Crystal record: HfGeS2 (R-3m)

This crystal was modelled from HfSnS2 (R-3m) by replacing Sn by Ge.

We optimised the atoms and lattice with plane-wave r2SCAN in our DFT code, keeping the symmetry. For comparison we relaxed it with the hybrid HSE06 (our DFT code).

Computing times, on virtual CPUs of a shared AMD EPYC server
Method | k-points | One run
r2SCAN (our DFT code) | 12×12×12 | 59 s on 1 CPU
r2SCAN (VASP) | 12×12×12 | not given
r2SCAN+SOC (our DFT code) | 12×12×12 | 81 s on 2 CPUs
HSE06 (our DFT code) | 10×10×10 | 43 s on 8 CPUs
HISS (our DFT code) | 10×10×10 | 55 s on 8 CPUs
One run is the wall time to compute the 4-atom cell from scratch, at fixed geometry with those k-points, plus any analysis of its bands, orbitals and charges, which differs between methods.

A machine-learned potential finds that this structure, once disturbed, distorts and gains at least 66 meV per atom. The formation energy's elemental references include the S8 molecule. The plasma energy is the unscreened one, from the bands' slopes on the Fermi surface, which was sampled on a fine grid of its own, and not on the k-mesh. It is not the plasmon's energy, which is shifted by transitions between bands. Among metals that have been measured, Drude fits to optical data mostly come within 10% of such values for simple and noble metals. They are up to about 40% lower for transition metals and their compounds, and lower still for strongly correlated ones. The mean over directions is a root mean square. Spin-orbit coupling can matter with Hf: in tests on metals with 5d elements, it lowered the plasma energy by 5% typically and 17% at most. The product ρλ of resistivity and mean free path follows from the Fermi surface alone, which was sampled on a fine grid of its own, and not on the k-mesh. It assumes one mean free path λ for all electrons, and gives neither ρ nor λ by itself. The smaller it is, the less resistivity a thin film's or wire's surfaces add. As a guide to real films it is rough: among metals that have been measured, fits to resistivity against thickness match it for some, and are larger for most, at times tenfold. The mean over directions is a harmonic one, and can be far from the value in any one direction: here the values in the basal plane and along c differ by a factor of up to 2.0. Spin-orbit coupling can matter with Hf: in tests on W and Pt, it raised ρλ by 10 to 25%. HSE06 tends to make a metal's bands too wide and its moments too large, so a GGA is often nearer to measurement.

The crystal is trigonal (R-3m). Its primitive cell in JSON:
{"lattice_angstrom": [[3.4933, 0.0, 0.0], [-1.7467, -3.0253, 0.0], [0.0, 2.0169, -8.4094]], "species": ["S", "S", "Ge", "Hf"], "fractional": [[0.6061, 0.2122, 0.8183], [0.3939, 0.7878, 0.1817], [0.5, 0.0, 0.5], [0.0, 0.0, 0.0]]}

Formation energy (eV/atom): r2SCAN gives −1.011, HSE06 gives −0.955
Volume per atom (Å³): r2SCAN gives 22.22, HSE06 gives 22.16
Drude plasma energy (mean over directions), in eV: r2SCAN gives 4.95
Resistivity times mean free path, ρλ (mean over directions), in 10⁻¹⁶ Ω m²: r2SCAN gives 14.1

It has no band gap in r2SCAN, and the states at the Fermi level are mainly Hf d and Ge p. It has none in HSE06 or HISS either.

At 0 K, r2SCAN finds no imaginary vibration at the zone centre, though the machine-learned potential PET-OMat-S finds it unstable, with imaginary vibration in a supercell of 16 atoms (down to 126i cm⁻¹).